C16H4F6P2S2 (P-1)

This crystal was modelled from C16H4F6N2S2 (P-1) by replacing N by P.

We optimised the atoms and lattice with plane-wave HSE06+D3 in VASP, keeping the symmetry. We then ran r2SCAN (our DFT code) on the result. For comparison we relaxed it with r2SCAN+D3(BJ) (our DFT code).

Computing times, on virtual CPUs of a shared AMD EPYC server
Method | k-points | One run
HSE06+D3 (VASP) | 4×3×1 | not given
r2SCAN+D3(BJ) (our DFT code) | 8×5×2 | 4.3 min on 1 CPU
r2SCAN (our DFT code) | 8×5×2 | 1.7 min on 1 CPU
DD-RSH-CAM (our DFT code) | 5×3×1 | 79 s on 2 CPUs
One run is the wall time to compute the 30-atom cell from scratch, at fixed geometry with those k-points, plus any analysis of its bands, orbitals and charges, which differs between methods. One run of DD-RSH-CAM (our DFT code) leaves out the run for its permittivity. Semilocal runs correct the energies, forces and stresses of HSE06+D3 (VASP) for a coarse k-mesh, and a single run's time leaves them out.

The formation energy's elemental references include diamond-cubic C, orthorhombic P and the S8 molecule. HSE06+D3 (VASP): In tests on layered crystals, this functional mostly had a layer's own lattice within 1%, but put the layers 2 to 3% too far apart. The HSE06+D3 k-mesh is coarse, which can put its gap about 0.05 eV off.

Triclinic, P-1 (No. 2), with a = 3.924 Å, b = 6.175 Å, c = 16.129 Å, α = 93.8°, β = 96.2°, γ = 97.5°
H 2i (0.076, 0.571, 0.2267), 2i (0.837, 0.164, 0.4037)
C 2i (0.076, 0.109, 0.0065), 2i (0.208, 0.934, 0.1433), 2i (0.337, 0.903, 0.2297), 2i (0.245, 0.703, 0.2637), 2i (0.362, 0.671, 0.3445), 2i (0.425, 0.165, 0.6047), 2i (0.672, 0.034, 0.3650), 2i (0.552, 0.063, 0.2835)
P 2i (0.030, 0.275, 0.9232)
F 2i (0.268, 0.479, 0.3763), 2i (0.314, 0.202, 0.5261), 2i (0.654, 0.259, 0.2554)
S 2i (0.288, 0.184, 0.1037)

Band gap (eV): HSE06+D3 gives 2.26, r2SCAN+D3(BJ) gives 1.59, r2SCAN gives 1.76
Formation energy (eV/atom): r2SCAN+D3(BJ) gives −0.349
Volume per atom (Å³): HSE06+D3 gives 12.80, r2SCAN+D3(BJ) gives 12.29
Harmonic-mean electron mass (m_e): HSE06+D3 gives 3.290, r2SCAN+D3(BJ) gives 3.218, r2SCAN gives 3.548

In HSE06+D3 the gap is indirect. The hybrid DD-RSH-CAM in our DFT code disagrees on the band gap, giving 3.24 eV.